Relaxed structures from a DFT study of As on O's site in ZnO (P63mc)

They can include metastable forms and reference structures, such as a clean host or a free molecule. Learned potentials proposed many of the starting structures, and made any amorphous part.

A periodic cell (AsO35Zn36, charge -1), relaxed in r2SCAN:
72
Lattice="9.7064 0 0 4.8532 8.406 0 0 0 10.4233" pbc="T T T"
Zn 3.208 1.855 0.006
Zn 6.521 1.853 0.007
Zn 4.871 4.683 0.05
Zn 8.14 4.657 -0.001
Zn 6.478 7.533 0.011
Zn 9.711 7.477 0.007
Zn 12.949 7.531 0.009
As 9.7 1.842 1.931
O 3.321 1.867 1.971
O 6.377 1.861 1.972
O 4.86 4.675 2.011
O 8.058 4.737 1.964
O 11.361 4.734 1.964
O 6.521 7.404 1.975
O 12.885 7.391 1.973
O 9.701 7.465 1.986
Zn 4.845 0.903 2.631
Zn 3.221 3.727 2.569
Zn 6.495 3.721 2.569
Zn 8.102 6.538 2.633
Zn 11.293 6.535 2.63
Zn 4.852 6.569 2.572
Zn 1.828 0.82 2.741
Zn 7.871 0.808 2.733
Zn 9.71 3.95 2.713
O 4.859 0.923 4.6
O 3.255 3.749 4.56
O 6.469 3.745 4.561
O 4.86 6.535 4.565
O 11.315 6.547 4.599
O 8.11 6.551 4.603
O 1.714 0.896 4.726
O 8.014 0.891 4.721
O 9.717 3.827 4.702
Zn 9.716 1.867 5.035
Zn 3.294 1.918 5.25
Zn 6.436 1.91 5.239
Zn 4.865 4.678 5.209
Zn 8.05 4.691 5.231
Zn 11.384 4.691 5.236
Zn 6.47 7.425 5.244
Zn 12.956 7.42 5.241
Zn 9.716 7.479 5.262
O 9.703 1.865 7.08
O 3.276 1.901 7.204
O 6.426 1.897 7.195
O 4.854 4.673 7.188
O 8.041 4.689 7.188
O 11.372 4.689 7.192
O 6.461 7.423 7.2
O 12.944 7.42 7.198
O 9.704 7.472 7.227
Zn 9.705 3.751 7.645
Zn 1.63 0.926 7.656
Zn 8.068 0.922 7.657
Zn 4.851 0.932 7.865
Zn 3.247 3.745 7.865
Zn 6.458 3.74 7.86
Zn 4.848 6.525 7.868
Zn 8.084 6.535 7.859
Zn 11.32 6.535 7.86
O 1.69 0.91 9.611
O 8.036 0.908 9.611
O 9.717 3.819 9.601
O 4.862 0.94 9.82
O 3.248 3.746 9.83
O 6.482 3.741 9.824
O 8.09 6.546 9.815
O 11.331 6.548 9.816
O 4.859 6.551 9.832
Zn 9.72 1.885 10.072
Zn 11.297 4.659 10.422

A periodic cell (AsO35Zn36, charge +1, atomic moments summing to 1.5 μB), relaxed in r2SCAN:
72
Lattice="9.7064 0 0 4.8532 8.406 0 0 0 10.4233" pbc="T T T"
Zn 4.859 4.677 0.004
As 9.702 1.845 1.88
O 3.267 1.875 1.967
O 6.426 1.879 1.97
O 4.835 4.667 1.976
O 8.056 4.711 1.96
O 11.305 4.684 1.98
O 6.505 7.401 1.96
O 12.91 7.445 1.977
O 9.711 7.485 1.98
Zn 4.845 0.928 2.615
Zn 3.22 3.75 2.598
Zn 6.46 3.757 2.597
Zn 4.849 6.529 2.585
Zn 8.123 6.527 2.617
Zn 11.296 6.522 2.614
Zn 1.919 0.731 2.731
Zn 7.761 0.762 2.795
Zn 9.657 3.979 2.784
O 1.647 0.928 4.636
O 4.86 0.941 4.577
O 3.236 3.759 4.567
O 6.475 3.754 4.571
O 4.852 6.545 4.558
O 8.108 6.563 4.582
O 11.326 6.561 4.578
O 8.05 0.921 4.692
O 9.709 3.816 4.722
Zn 3.276 1.918 5.219
Zn 9.707 1.898 5.19
Zn 4.857 4.681 5.212
Zn 6.467 7.431 5.221
Zn 9.722 7.489 5.25
Zn 6.429 1.924 5.261
Zn 8.042 4.716 5.265
Zn 11.377 4.716 5.261
Zn 12.956 7.425 5.26
O 3.272 1.894 7.169
O 6.444 1.891 7.208
O 9.714 1.867 7.189
O 4.851 4.675 7.183
O 8.058 4.685 7.217
O 11.353 4.688 7.215
O 6.47 7.432 7.17
O 12.946 7.438 7.208
O 9.711 7.478 7.211
Zn 1.668 0.907 7.674
Zn 8.056 0.915 7.702
Zn 9.706 3.776 7.713
Zn 4.849 0.932 7.845
Zn 3.247 3.741 7.84
Zn 6.452 3.748 7.846
Zn 4.858 6.527 7.842
Zn 8.093 6.546 7.838
Zn 11.319 6.543 7.854
O 1.729 0.883 9.641
O 8.058 0.914 9.685
O 9.717 3.751 9.71
O 4.876 0.94 9.811
O 3.237 3.74 9.812
O 6.48 3.746 9.814
O 4.867 6.55 9.813
O 8.115 6.537 9.8
O 11.334 6.538 9.821
Zn 9.767 1.818 9.928
Zn 3.249 1.869 10.398
Zn 6.498 1.877 10.401
Zn 8.114 4.673 10.405
Zn 11.318 4.667 10.415
Zn 6.5 7.481 10.402
Zn 9.719 7.48 10.418
Zn 12.954 7.488 10.407

A periodic cell (AsO35Zn36, charge +3), relaxed in r2SCAN:
72
Lattice="9.7064 0 0 4.8532 8.406 0 0 0 10.4233" pbc="T T T"
Zn 9.721 7.499 0.003
O 1.444 1.043 0.099
Zn 6.475 7.365 0.115
As 1.273 1.646 1.826
O 3.058 2.018 1.92
O 4.845 4.547 1.905
O 8.182 4.499 1.943
O 11.371 4.839 1.942
O 6.363 1.859 1.954
O 6.515 7.008 2.043
O 9.663 7.528 1.977
O 12.981 7.534 1.978
Zn 9.841 3.739 2.497
Zn 4.73 6.353 2.539
Zn 4.698 0.966 2.577
Zn 6.486 3.74 2.571
Zn 3.211 3.887 2.639
Zn 8.243 6.339 2.606
Zn 11.295 6.647 2.604
Zn 7.732 0.819 2.741
Zn 6.251 8.344 3.381
O 4.81 0.975 4.53
O 9.766 3.689 4.494
O 6.475 3.766 4.536
O 4.915 6.6 4.535
O 8.097 0.986 4.607
O 3.236 3.763 4.579
O 8.13 6.52 4.58
O 11.346 6.622 4.558
O 1.612 0.793 5.087
Zn 8.138 4.614 5.139
Zn 11.326 4.748 5.139
Zn 3.272 1.933 5.247
Zn 6.412 1.924 5.2
Zn 4.868 4.681 5.197
Zn 9.718 7.521 5.21
Zn 12.985 7.477 5.217
Zn 9.671 1.92 5.294
Zn 6.55 7.07 5.545
O 8.055 4.717 7.107
O 11.327 4.752 7.095
O 6.409 1.915 7.151
O 4.848 4.725 7.154
O 9.681 7.506 7.174
O 12.951 7.486 7.165
Zn 1.627 0.898 7.321
O 3.23 1.931 7.255
O 9.671 1.907 7.382
O 6.465 7.404 7.425
Zn 7.941 0.912 7.745
Zn 9.709 3.903 7.692
Zn 4.837 0.945 7.813
Zn 3.21 3.833 7.756
Zn 6.455 3.781 7.777
Zn 11.309 6.59 7.792
Zn 4.771 6.526 7.917
Zn 8.161 6.514 7.911
O 8.022 0.956 9.748
Zn 9.613 1.973 9.666
O 3.2 3.814 9.732
O 9.73 3.863 9.685
O 4.822 0.954 9.794
O 6.477 3.76 9.75
O 11.326 6.616 9.76
O 4.832 6.576 9.866
O 8.098 6.564 9.857
Zn 3.308 1.989 10.251
Zn 6.442 1.916 10.399
Zn 4.857 4.676 10.368
Zn 8.083 4.674 10.406
Zn 11.328 4.767 10.397
Zn 12.925 7.525 10.415

A periodic cell (AsO35Zn36, atomic moments summing to 0.7 μB), relaxed in r2SCAN:
72
Lattice="9.7064 0 0 4.8532 8.406 0 0 0 10.4233" pbc="T T T"
Zn 4.861 4.678 0.022
As 9.7 1.849 1.906
O 3.247 1.847 1.98
O 6.433 1.854 1.977
O 4.83 4.652 1.99
O 8.035 4.744 1.953
O 11.315 4.695 1.974
O 6.518 7.374 1.957
O 12.908 7.425 1.973
O 9.721 7.485 1.978
Zn 4.833 0.927 2.614
Zn 3.207 3.723 2.589
Zn 6.472 3.74 2.573
Zn 4.859 6.533 2.572
Zn 8.127 6.546 2.623
Zn 11.3 6.522 2.614
Zn 9.645 3.974 2.74
Zn 1.815 0.735 2.759
Zn 7.807 0.755 2.806
O 4.873 0.936 4.581
O 3.249 3.747 4.564
O 6.473 3.747 4.555
O 4.864 6.537 4.556
O 8.119 6.56 4.591
O 11.333 6.559 4.581
O 1.698 0.903 4.709
O 8.04 0.906 4.723
O 9.717 3.819 4.701
Zn 9.73 1.882 5.119
Zn 3.297 1.911 5.246
Zn 4.862 4.676 5.209
Zn 8.048 4.703 5.235
Zn 11.384 4.705 5.236
Zn 6.476 7.42 5.247
Zn 6.437 1.922 5.26
Zn 12.969 7.416 5.262
Zn 9.729 7.488 5.252
O 9.708 1.868 7.132
O 3.278 1.896 7.198
O 6.437 1.895 7.208
O 4.854 4.672 7.183
O 8.048 4.691 7.186
O 11.37 4.694 7.19
O 6.467 7.428 7.196
O 12.949 7.431 7.209
O 9.715 7.48 7.215
Zn 1.647 0.92 7.675
Zn 8.065 0.921 7.692
Zn 9.708 3.769 7.665
Zn 8.096 6.541 7.841
Zn 4.853 0.933 7.862
Zn 3.246 3.744 7.851
Zn 6.461 3.748 7.851
Zn 4.857 6.523 7.855
Zn 11.322 6.538 7.856
O 1.692 0.907 9.632
O 9.715 3.82 9.623
O 8.044 0.913 9.653
O 4.864 0.948 9.826
O 3.237 3.742 9.822
O 6.481 3.747 9.819
O 4.865 6.546 9.823
O 11.339 6.549 9.819
O 8.105 6.553 9.798
Zn 9.73 1.888 10.025
Zn 3.216 1.86 10.413
Zn 6.509 1.869 10.409
Zn 8.129 4.674 10.407
Zn 11.301 4.666 10.411
Zn 6.49 7.513 10.412
Zn 9.717 7.48 10.419
Zn 12.958 7.512 10.411

A periodic cell (AsO35Zn36, charge +2, atomic moments summing to 2.2 μB), relaxed in r2SCAN:
72
Lattice="9.7064 0 0 4.8532 8.406 0 0 0 10.4233" pbc="T T T"
As 9.697 1.861 1.849
O 3.261 1.872 1.966
O 6.438 1.868 1.968
O 4.855 4.67 1.965
O 8.075 4.685 1.966
O 11.343 4.685 1.965
O 6.481 7.45 1.967
O 12.927 7.44 1.969
O 9.706 7.469 1.979
Zn 4.845 0.918 2.611
Zn 3.257 3.745 2.606
Zn 6.453 3.744 2.606
Zn 4.855 6.517 2.605
Zn 8.095 6.539 2.614
Zn 11.308 6.534 2.611
Zn 7.762 0.744 2.784
Zn 1.936 0.75 2.783
Zn 9.708 4.107 2.783
O 4.857 0.932 4.57
O 3.241 3.741 4.569
O 6.477 3.739 4.569
O 4.857 6.543 4.569
O 8.095 6.544 4.575
O 11.324 6.545 4.571
O 1.648 0.925 4.669
O 8.064 0.922 4.668
O 9.712 3.768 4.668
Zn 9.71 1.871 5.238
Zn 4.86 4.675 5.213
Zn 9.712 7.477 5.233
Zn 3.29 1.91 5.255
Zn 6.428 1.908 5.256
Zn 8.043 4.696 5.257
Zn 11.385 4.699 5.256
Zn 6.468 7.421 5.256
Zn 12.953 7.418 5.255
O 3.259 1.885 7.201
O 6.441 1.884 7.204
O 9.703 1.866 7.236
O 4.852 4.67 7.179
O 8.059 4.683 7.204
O 11.351 4.683 7.202
O 6.467 7.438 7.203
O 12.942 7.438 7.201
O 9.705 7.471 7.195
Zn 1.668 0.901 7.706
Zn 8.03 0.9 7.709
Zn 9.704 3.795 7.706
Zn 4.848 0.921 7.838
Zn 3.251 3.744 7.836
Zn 6.45 3.743 7.837
Zn 4.85 6.518 7.838
Zn 8.096 6.542 7.839
Zn 11.311 6.542 7.838
O 1.671 0.918 9.712
O 8.063 0.92 9.714
O 9.721 3.796 9.712
O 4.865 0.935 9.806
Zn 9.724 1.882 9.827
O 3.245 3.741 9.807
O 6.489 3.74 9.807
O 8.104 6.547 9.806
O 11.332 6.549 9.807
O 4.866 6.551 9.809
Zn 3.257 1.878 10.395
Zn 6.477 1.877 10.396
Zn 4.868 4.678 10.414
Zn 8.1 4.685 10.4
Zn 11.346 4.686 10.395
Zn 6.49 7.475 10.4
Zn 9.718 7.479 10.416
Zn 12.953 7.475 10.398

A periodic cell (AsO35Zn36, atomic moments summing to 0.7 μB), relaxed in r2SCAN:
72
Lattice="9.7064 0 0 4.8532 8.406 0 0 0 10.4233" pbc="T T T"
Zn 6.528 1.855 0.006
Zn 4.871 4.668 0.015
Zn 12.971 7.511 0.005
As 9.704 1.846 1.834
O 3.254 1.843 1.989
O 6.457 1.843 1.993
O 4.841 4.643 1.984
O 8.046 4.74 1.965
O 11.328 4.691 1.986
O 6.526 7.379 1.962
O 12.926 7.429 1.989
O 9.733 7.482 1.975
Zn 4.848 0.924 2.613
Zn 3.221 3.722 2.598
Zn 6.48 3.732 2.576
Zn 4.873 6.521 2.571
Zn 11.313 6.526 2.616
Zn 8.141 6.551 2.627
Zn 9.656 3.955 2.746
Zn 1.796 0.746 2.755
Zn 7.858 0.768 2.822
O 4.883 0.921 4.578
O 3.272 3.741 4.571
O 6.479 3.735 4.558
O 4.876 6.519 4.555
O 11.34 6.55 4.583
O 8.136 6.553 4.595
O 1.697 0.899 4.706
O 8.061 0.897 4.746
O 9.728 3.802 4.705
Zn 3.307 1.896 5.224
Zn 9.736 1.875 5.15
Zn 4.881 4.671 5.236
Zn 8.053 4.693 5.221
Zn 11.399 4.694 5.221
Zn 6.485 7.409 5.227
Zn 6.445 1.905 5.256
Zn 12.98 7.396 5.26
Zn 9.743 7.481 5.261
O 3.309 1.883 7.181
O 6.452 1.888 7.208
O 9.727 1.865 7.163
O 4.877 4.665 7.207
O 8.057 4.682 7.176
O 11.398 4.69 7.178
O 6.486 7.414 7.183
O 12.971 7.42 7.212
O 9.74 7.467 7.227
Zn 9.729 3.787 7.649
Zn 1.683 0.905 7.656
Zn 8.074 0.911 7.691
Zn 3.265 3.726 7.847
Zn 8.113 6.528 7.843
Zn 4.875 0.922 7.882
Zn 6.484 3.736 7.872
Zn 4.881 6.519 7.877
Zn 11.351 6.523 7.88
O 1.715 0.895 9.616
O 9.729 3.837 9.607
O 8.053 0.902 9.658
O 4.878 0.944 9.842
O 3.248 3.731 9.822
O 6.499 3.734 9.839
O 4.877 6.544 9.84
O 8.112 6.543 9.803
O 11.355 6.54 9.839
Zn 9.744 1.891 9.948
Zn 3.224 1.854 10.419
Zn 8.148 4.665 10.416
Zn 11.315 4.652 10.419
Zn 6.502 7.514 10.414
Zn 9.725 7.472 10.415

A periodic cell (AsO69Zn70, charge -1), relaxed in r2SCAN:
140
Lattice="9.7064 5.604 -5.2116 3.2355 11.208 5.2116 11.3242 -2.802 5.2116" pbc="T T T"
O 7.985 4.542 -3.25
As 9.7 7.461 -3.276
O 11.408 4.562 -3.248
Zn 6.386 3.654 -2.589
Zn 9.702 3.795 -2.644
Zn 7.835 6.384 -2.511
Zn 11.571 6.401 -2.502
O 1.686 0.906 -0.809
O 9.699 3.747 -0.662
O 12.963 3.727 -0.661
O 16.192 3.732 -0.652
O 6.436 3.713 -0.616
O 14.606 6.528 -0.619
O 12.945 9.342 -0.641
O 11.338 12.185 -0.621
O 8.009 6.49 -0.529
O 11.414 6.493 -0.522
O 9.712 9.435 -0.529
Zn 9.71 7.472 -0.171
Zn 9.699 1.872 -0.078
Zn 12.969 1.862 -0.061
Zn 3.201 1.842 0.015
Zn 6.46 1.848 0.009
Zn 8.073 4.621 0.019
Zn 11.332 4.617 0.002
Zn 17.842 4.643 -0.002
Zn 4.822 4.652 0.017
Zn 14.576 4.652 -0.015
Zn 6.423 7.481 0.018
Zn 13 7.488 0.017
Zn 16.232 7.457 -0.007
Zn 8.049 10.304 0.001
Zn 11.365 10.314 0.014
Zn 14.562 10.276 -0.029
Zn 12.955 13.13 -0.006
O 9.696 1.884 1.893
O 12.974 1.882 1.906
O 9.706 7.472 1.872
O 17.771 10.305 1.93
O 16.194 13.036 1.929
O 4.898 -0.953 1.956
O 3.389 1.848 1.979
O 16.14 1.847 1.974
O 6.536 1.868 1.977
O 11.305 4.641 1.975
O 17.643 4.642 1.961
O 4.84 4.662 1.99
O 8.078 4.653 1.992
O 14.5 4.662 1.954
O 1.679 4.813 1.977
O 6.449 7.472 1.992
O 12.962 7.477 1.99
O 16.198 7.458 1.967
O 19.364 7.594 1.96
O 8.054 10.271 1.974
O 11.336 10.289 1.988
O 14.557 10.273 1.953
O 9.665 13.025 1.954
O 12.94 13.098 1.968
Zn 11.332 0.971 2.446
Zn 8.104 6.549 2.53
Zn 11.307 6.535 2.516
Zn 9.695 9.326 2.516
Zn 4.963 0.901 2.619
Zn 8.141 0.918 2.599
Zn 14.527 0.915 2.616
Zn 3.193 3.711 2.582
Zn 6.455 3.729 2.603
Zn 9.692 3.718 2.605
Zn 12.911 3.718 2.612
Zn 16.07 3.705 2.619
Zn 4.837 6.528 2.603
Zn 14.58 6.519 2.57
Zn 17.846 6.503 2.567
Zn 6.447 9.338 2.605
Zn 12.943 9.343 2.586
Zn 16.18 9.331 2.55
Zn 19.397 9.433 2.577
Zn 8.054 12.122 2.614
Zn 14.554 12.149 2.551
Zn 11.316 12.168 2.57
Zn 17.823 12.155 2.556
Zn 16.253 14.879 2.578
Zn 21.039 6.813 2.701
O 9.647 -1.903 4.385
O 11.336 1.015 4.394
O 8.094 6.541 4.524
O 11.312 6.53 4.509
O 14.563 6.522 4.542
O 17.801 6.525 4.55
O 9.693 9.333 4.509
O 16.191 9.342 4.534
O 19.417 9.36 4.549
O 11.311 12.153 4.542
O 14.57 12.152 4.535
O 17.825 12.157 4.528
O 8.134 0.914 4.572
O 14.533 0.917 4.588
O 6.472 3.724 4.581
O 9.707 3.73 4.573
O 12.936 3.734 4.58
O 16.143 3.716 4.593
O 4.843 6.544 4.581
O 6.464 9.344 4.574
O 12.94 9.34 4.561
O 3.241 9.387 4.571
O 8.082 12.136 4.582
O 21.036 12.155 4.56
Zn 11.326 -0.925 4.852
Zn 12.932 7.449 5.124
Zn 16.179 7.463 5.135
Zn 11.299 10.277 5.125
Zn 14.568 10.278 5.127
Zn 9.762 1.847 5.212
Zn 12.905 1.851 5.224
Zn 8.094 4.679 5.165
Zn 11.318 4.677 5.188
Zn 14.54 4.671 5.219
Zn 6.481 7.472 5.165
Zn 9.711 7.474 5.15
Zn 4.861 10.331 5.215
Zn 8.091 10.263 5.189
Zn 17.803 10.295 5.151
Zn 21.023 10.296 5.197
Zn 19.43 13.083 5.213
Zn 22.649 13.129 5.21
O 9.726 7.483 7.131
O 12.952 7.45 7.099
O 16.186 7.46 7.106
O 11.31 10.294 7.099
O 14.57 10.282 7.108
O 17.82 10.294 7.118
O 11.33 4.718 7.166
O 14.592 4.728 7.187
Zn 12.924 9.329 7.647
Zn 16.21 9.332 7.667
Zn 12.969 3.848 7.829
Zn 11.339 6.579 7.804
Zn 14.574 6.592 7.81
Zn 9.75 9.331 7.804

A periodic cell (AsO69Zn70, charge +1, atomic moments summing to 1.4 μB), relaxed in r2SCAN:
140
Lattice="9.7064 5.604 -5.2116 3.2355 11.208 5.2116 11.3242 -2.802 5.2116" pbc="T T T"
O 11.383 4.573 -3.253
As 9.712 7.46 -3.304
O 8.05 4.641 -3.243
Zn 6.429 3.681 -2.605
Zn 9.707 3.74 -2.623
Zn 11.663 6.323 -2.502
Zn 7.74 6.376 -2.431
O 6.465 3.74 -0.633
O 16.168 3.743 -0.64
O 9.701 3.756 -0.645
O 12.936 3.75 -0.641
O 11.347 6.531 -0.601
O 14.564 6.548 -0.638
O 12.933 9.344 -0.631
O 11.338 12.16 -0.628
O 8.041 6.513 -0.534
O 9.704 9.411 -0.506
Zn 3.244 1.857 -0.02
Zn 6.481 1.87 -0.002
Zn 9.708 1.881 -0.03
Zn 12.959 1.88 -0.023
Zn 11.316 4.646 0.031
Zn 4.846 4.666 0.004
Zn 14.557 4.681 -0.012
Zn 17.794 4.662 -0.032
Zn 9.695 7.494 -0.03
Zn 12.969 7.496 0.027
Zn 16.194 7.468 -0.005
Zn 14.557 10.27 0.008
Zn 12.954 13.099 -0.003
Zn 8.085 4.625 0.058
Zn 6.424 7.496 0.06
Zn 8.043 10.313 0.057
Zn 11.363 10.313 0.051
O 9.711 1.886 1.946
O 9.701 7.468 1.95
O 4.861 -0.936 1.972
O 3.32 1.863 1.967
O 6.515 1.887 1.971
O 12.967 1.884 1.954
O 16.175 1.871 1.98
O 1.609 4.71 1.989
O 4.836 4.662 1.978
O 8.08 4.661 2.011
O 11.311 4.669 1.989
O 14.516 4.683 1.959
O 17.703 4.667 1.956
O 6.46 7.459 2.013
O 12.933 7.475 1.988
O 16.175 7.47 1.974
O 19.365 7.558 1.963
O 8.073 10.274 2.015
O 11.332 10.274 2.014
O 14.546 10.263 1.986
O 17.767 10.288 1.963
O 16.182 13.026 1.968
O 9.711 13.054 1.965
O 12.945 13.084 1.975
Zn 11.336 0.973 2.51
Zn 4.949 0.924 2.599
Zn 8.118 0.938 2.594
Zn 14.558 0.934 2.611
Zn 3.218 3.739 2.605
Zn 6.451 3.742 2.622
Zn 9.7 3.736 2.62
Zn 12.925 3.739 2.615
Zn 16.084 3.733 2.608
Zn 4.843 6.521 2.622
Zn 8.094 6.538 2.603
Zn 11.309 6.543 2.599
Zn 14.556 6.544 2.592
Zn 17.797 6.544 2.59
Zn 6.467 9.325 2.628
Zn 9.705 9.329 2.595
Zn 12.94 9.334 2.634
Zn 16.17 9.339 2.598
Zn 19.387 9.415 2.601
Zn 8.094 12.142 2.614
Zn 11.334 12.146 2.603
Zn 14.553 12.13 2.602
Zn 17.815 12.14 2.588
Zn 16.243 14.857 2.6
Zn 20.976 6.833 2.781
O 4.96 12.085 4.418
O 9.663 -1.89 4.47
O 11.327 0.951 4.501
O 8.103 0.928 4.574
O 14.548 0.928 4.59
O 6.464 3.73 4.593
O 9.709 3.73 4.588
O 12.941 3.727 4.589
O 16.173 3.731 4.581
O 4.847 6.531 4.593
O 8.096 6.529 4.578
O 11.321 6.532 4.572
O 14.56 6.521 4.562
O 17.814 6.525 4.566
O 6.48 9.319 4.595
O 9.706 9.334 4.573
O 12.951 9.341 4.612
O 16.188 9.341 4.585
O 19.419 9.349 4.572
O 3.239 9.363 4.576
O 8.109 12.142 4.587
O 14.569 12.149 4.587
O 21.027 12.147 4.579
O 11.33 12.155 4.574
O 17.808 12.165 4.562
Zn 11.377 -0.989 4.729
Zn 9.718 1.864 5.197
Zn 12.929 1.861 5.214
Zn 8.087 4.664 5.199
Zn 11.322 4.67 5.207
Zn 14.555 4.666 5.215
Zn 6.476 7.451 5.205
Zn 9.707 7.469 5.2
Zn 12.945 7.454 5.183
Zn 16.178 7.453 5.159
Zn 4.871 10.279 5.186
Zn 8.092 10.268 5.199
Zn 11.313 10.285 5.179
Zn 14.573 10.282 5.203
Zn 17.809 10.304 5.171
Zn 21.036 10.282 5.204
Zn 19.417 13.091 5.21
Zn 22.644 13.085 5.186
O 16.191 7.428 7.132
O 17.84 10.3 7.144
O 11.325 4.682 7.186
O 14.575 4.676 7.188
O 12.95 7.444 7.158
O 9.717 7.477 7.178
O 11.306 10.292 7.157
O 14.574 10.27 7.205
Zn 12.903 9.315 7.695
Zn 16.249 9.301 7.659
Zn 12.956 3.788 7.822
Zn 11.325 6.547 7.811
Zn 14.572 6.544 7.806
Zn 9.714 9.336 7.806

A periodic cell (AsO69Zn70, charge +3), relaxed in r2SCAN:
140
Lattice="9.7064 5.604 -5.2116 3.2355 11.208 5.2116 11.3242 -2.802 5.2116" pbc="T T T"
As 10.968 7.418 -3.544
O 11.309 4.216 -3.185
O 8.105 4.594 -3.247
Zn 9.575 3.47 -2.587
Zn 6.436 3.66 -2.609
Zn 7.777 6.298 -2.479
Zn 11.009 5.688 -2.042
O 9.749 9.254 -0.704
O 6.477 3.722 -0.638
O 9.711 3.735 -0.622
O 12.941 3.706 -0.583
O 16.152 3.741 -0.618
O 8.123 6.496 -0.619
O 14.524 6.548 -0.629
O 12.95 9.307 -0.598
O 16.164 9.32 -0.587
O 11.329 12.105 -0.616
O 14.566 12.098 -0.586
O 11.333 6.372 -0.328
Zn 3.4 1.962 -0.187
O 1.498 1.038 -0.019
Zn 9.656 1.837 -0.023
Zn 12.985 1.825 -0.02
Zn 6.474 1.861 0.008
Zn 4.884 4.702 -0.005
Zn 14.544 4.683 0.015
Zn 17.768 4.67 -0.028
Zn 16.157 7.464 0.044
Zn 8.14 10.206 0
Zn 11.328 10.243 0.018
Zn 12.947 13.027 0.012
Zn 8.086 4.619 0.071
Zn 9.719 7.444 0.071
Zn 6.501 7.456 0.053
Zn 12.932 7.462 0.069
Zn 14.565 10.243 0.088
Zn 11.342 4.449 0.266
O 3.08 2.036 1.885
O 4.779 -0.921 2.006
O 6.354 1.872 1.977
O 9.603 1.895 1.952
O 12.974 1.905 1.951
O 16.221 1.889 1.974
O 8.062 4.648 2.016
O 4.896 4.703 1.962
O 14.564 4.678 1.982
O 17.833 4.659 1.954
O 1.709 4.822 1.978
O 9.684 7.42 2.019
O 12.928 7.44 2.039
O 16.193 7.441 2.023
O 19.448 7.416 1.969
O 6.5 7.463 2.008
O 8.101 10.224 1.968
O 11.296 10.17 1.984
O 12.911 12.878 1.983
O 16.207 12.935 2.016
O 9.71 13.035 1.962
O 14.563 10.189 2.063
O 17.79 10.194 2.054
O 11.303 4.595 2.169
Zn 11.294 1.129 2.47
Zn 4.778 0.922 2.634
Zn 7.999 0.96 2.61
Zn 14.584 0.993 2.562
Zn 16.159 3.756 2.598
Zn 14.557 6.53 2.636
Zn 17.816 6.523 2.625
Zn 21.125 6.726 2.575
Zn 6.496 9.315 2.642
Zn 19.438 9.301 2.605
Zn 11.268 12.021 2.599
Zn 8.131 12.073 2.574
Zn 17.845 12.063 2.632
Zn 6.453 3.727 2.662
Zn 9.634 3.721 2.715
Zn 12.993 3.744 2.685
Zn 3.293 3.916 2.681
Zn 8.08 6.5 2.675
Zn 11.307 6.51 2.656
Zn 4.889 6.553 2.658
Zn 9.687 9.27 2.653
Zn 12.923 9.298 2.671
Zn 16.179 9.287 2.711
Zn 14.57 12.061 2.65
Zn 16.264 14.761 2.667
Zn 11.213 -0.835 4.412
O 9.656 -1.905 4.533
O 14.565 0.992 4.544
O 11.33 1.057 4.473
O 8.064 0.929 4.582
O 12.977 3.767 4.635
O 16.222 3.751 4.569
O 8.078 6.508 4.639
O 11.313 6.532 4.623
O 14.578 6.525 4.609
O 17.831 6.502 4.594
O 3.234 9.319 4.614
O 6.45 9.328 4.615
O 9.678 9.307 4.617
O 19.452 9.27 4.589
O 8.103 12.085 4.565
O 11.289 12.116 4.574
O 17.837 12.11 4.612
O 21.034 12.121 4.583
O 9.676 3.731 4.665
O 12.93 9.33 4.664
O 16.185 9.327 4.746
O 14.553 12.124 4.652
Zn 9.674 1.858 5.205
Zn 12.95 1.907 5.224
Zn 11.32 4.659 5.215
Zn 12.946 7.424 5.204
Zn 16.206 7.386 5.215
Zn 8.078 10.227 5.247
Zn 11.278 10.257 5.215
Zn 14.525 10.267 5.239
Zn 17.888 10.255 5.19
Zn 21.048 10.253 5.194
Zn 19.442 13.084 5.207
Zn 22.64 13.052 5.186
Zn 8.057 4.653 5.289
Zn 14.607 4.662 5.253
Zn 6.467 7.437 5.257
Zn 9.694 7.437 5.251
Zn 4.841 10.155 5.313
O 11.313 4.672 7.199
O 14.623 4.705 7.221
O 12.942 7.437 7.189
O 9.692 7.484 7.225
O 16.196 7.457 7.231
O 11.247 10.306 7.189
O 17.846 10.296 7.237
Zn 16.194 9.345 7.368
O 14.523 10.306 7.386
Zn 12.786 9.28 7.718
Zn 12.972 3.862 7.84
Zn 11.302 6.531 7.814
Zn 9.653 9.348 7.837
Zn 14.56 6.55 7.853
